Crystal record: GaAl2PN4 (Pmm2)

GaAl2PN4 was built from GaAl2BN4 (Pmm2; itself made from BN by substitution) by replacing B by P.

How was it computed?
The geometry is from PBE+D3(BJ) (VASP, 520 eV cutoff) under symmetry constraints.

Computing times, on virtual CPUs of a shared server
Method | k-points | One run
PBE+D3(BJ) (VASP) | 14×7×8 | 2.6 min on 2 CPUs
r2SCAN+D3(BJ) (VASP) | 14×7×8 | 8.1 min on 2 CPUs
One run is the wall time to compute the 8-atom cell from scratch, at fixed geometry with those k-points, plus any analysis of its bands, orbitals and charges, which differs between methods.

A machine-learned potential finds that this structure, once disturbed, distorts and gains at least 429 meV per atom. The density of states is a broadened average over interpolated bands, and can be 20% or more from the value at the Fermi level itself. The formation energy's elemental references include orthorhombic P.

Where are the atoms?
data_GaAl2PN4
_symmetry_space_group_name_H-M 'Pmm2'
_symmetry_Int_Tables_number 25
_cell_length_a 3.28
_cell_length_b 5.858
_cell_length_c 5.197
_cell_angle_alpha 90
_cell_angle_beta 90
_cell_angle_gamma 90
loop_
_atom_site_label
_atom_site_fract_x
_atom_site_fract_y
_atom_site_fract_z
P1 0 0 0.9736
N1 0.5 0 0.8487
N2 0.5 0.5 0.1836
N3 0 0 0.3077
N4 0 0.5 0.6918
Al1 0.5 0.5 0.8415
Al2 0.5 0 0.4802
Ga1 0 0.5 0.3396

What does the calculation predict?
Property | PBE+D3(BJ)
Formation energy (eV/atom) | −0.274
Volume per atom (Å³) | 12.48
Density of states at E_F (states/eV per atom) | 0.15

It has no band gap in PBE+D3(BJ), and the states at the Fermi level are mainly P p and N p. Local-orbital vdW-DF-C09 in the program SIESTA has no result, as its relaxation didn't settle in 14 steps.